Relaxed structures: ZnFeNiO4

Biaxial strain was applied to ZnFeNiO4 in the (100) plane. Positive strain is tensile. Indices refer to the conventional cell of the ordered crystal (Imma). On the cubic axes of the simpler crystal in which Fe and Ni aren't told apart, (100) is of the type {110}. The atoms and the rest of the lattice relaxed, so that the only stress is the imposed one.

ZnFeNiO4 (Imma), -1% biaxial strain in the (100) plane, spin-polarized, relaxed in PBE:
{"group": "Imma", "cell": {"a": 5.768, "b": 5.859, "c": 8.279}, "sites": [["Fe", "4c", 0.25, 0.25, 0.25], ["Ni", "4b", 0, 0, 0.5], ["O", "8h", 0, 0.0329, 0.2503], ["O", "8i", 0.2266, 0.25, 0.4766], ["Zn", "4e", 0, 0.25, 0.8814]]}

ZnFeNiO4 (Imma), -0.5% biaxial strain in the (100) plane, spin-polarized, relaxed in PBE:
{"group": "Imma", "cell": {"a": 5.797, "b": 5.831, "c": 8.321}, "sites": [["Fe", "4c", 0.25, 0.25, 0.25], ["Ni", "4a", 0, 0, 0], ["O", "8h", 0, 0.0324, 0.2495], ["O", "8i", 0.227, 0.25, 0.0244], ["Zn", "4e", 0, 0.25, 0.6172]]}

ZnFeNiO4 (Imma), +0.5% biaxial strain in the (100) plane, spin-polarized, relaxed in PBE:
{"group": "Imma", "cell": {"a": 5.776, "b": 5.856, "c": 8.405}, "sites": [["Fe", "4b", 0, 0, 0.5], ["Ni", "4d", 0.25, 0.25, 0.75], ["O", "8h", 0, 0.0223, 0.7237], ["O", "8i", 0.2185, 0.25, 0.5007], ["Zn", "4e", 0, 0.25, 0.1356]]}

ZnFeNiO4 (Imma), +1% biaxial strain in the (100) plane, spin-polarized, relaxed in PBE:
{"group": "Imma", "cell": {"a": 5.749, "b": 5.885, "c": 8.446}, "sites": [["Fe", "4b", 0, 0, 0.5], ["Ni", "4d", 0.25, 0.25, 0.75], ["O", "8h", 0, 0.022, 0.7228], ["O", "8i", 0.2189, 0.25, 0.5008], ["Zn", "4e", 0, 0.25, 0.1369]]}

ZnFeNiO4 (Imma), +1% biaxial strain in the (100) plane, other dimensions held, spin-polarized, relaxed in PBE:
{"group": "Imma", "cell": {"a": 5.803, "b": 5.885, "c": 8.446}, "sites": [["Fe", "4b", 0, 0, 0.5], ["Ni", "4d", 0.25, 0.25, 0.75], ["O", "8h", 0, 0.0226, 0.723], ["O", "8i", 0.2179, 0.25, 0.5003], ["Zn", "4e", 0, 0.25, 0.1362]]}
